Relaxed structures: Al4NbRu5

Shear strain was applied to Al4NbRu5 between [110] and [001]. The strain is the decrease of the right angle between them, in hundredths of a radian. Indices refer to the conventional cell of the ordered crystal (P4/m). On the cubic axes of the simpler crystal in which Al and Nb aren't told apart, [001] is of the type <100> and [110] is of the type <310>. Only the atoms relaxed in the strained cells.

Al4NbRu5 (P4/m), relaxed in PBEsol:
{"group": "P4/m", "cell": {"a": 6.704, "c": 3.039}, "sites": [["Al", "4j", 0.1042, 0.7058, 0], ["Nb", "1c", 0.5, 0.5, 0], ["Ru", "1b", 0, 0, 0.5], ["Ru", "4k", 0.1925, 0.4008, 0.5]]}

Al4NbRu5 (P4/m), +1.5% shear strain between [110] and [001], relaxed in PBEsol:
{"group": "P-1", "cell": {"a": 3.039, "b": 6.704, "c": 6.704, "alpha": 90.0, "beta": 89.39, "gamma": 89.39}, "sites": [["Al", "2i", 0.0001, 0.8957, 0.2942], ["Al", "2i", 0.0003, 0.7058, 0.8958], ["Nb", "1g", 0, 0.5, 0.5], ["Ru", "1d", 0.5, 0, 0], ["Ru", "2i", 0.4995, 0.4008, 0.8075], ["Ru", "2i", 0.4998, 0.1925, 0.4008]]}

Al4NbRu5 (P4/m), +3% shear strain between [110] and [001], relaxed in PBEsol:
{"group": "P-1", "cell": {"a": 3.039, "b": 6.704, "c": 6.704, "alpha": 89.99, "beta": 88.78, "gamma": 88.78}, "sites": [["Al", "2i", 0.0002, 0.8957, 0.2942], ["Al", "2i", 0.0007, 0.7059, 0.8957], ["Nb", "1g", 0, 0.5, 0.5], ["Ru", "1d", 0.5, 0, 0], ["Ru", "2i", 0.4989, 0.4008, 0.8076], ["Ru", "2i", 0.4996, 0.1925, 0.4008]]}

Al4NbRu5 (P4/m), +4.5% shear strain between [110] and [001], relaxed in PBEsol:
{"group": "P-1", "cell": {"a": 3.039, "b": 6.705, "c": 6.705, "alpha": 89.99, "beta": 88.18, "gamma": 88.18}, "sites": [["Al", "2i", 0.0003, 0.8956, 0.2942], ["Al", "2i", 0.0011, 0.706, 0.8957], ["Nb", "1g", 0, 0.5, 0.5], ["Ru", "1d", 0.5, 0, 0], ["Ru", "2i", 0.4983, 0.4008, 0.8077], ["Ru", "2i", 0.4995, 0.1925, 0.4008]]}
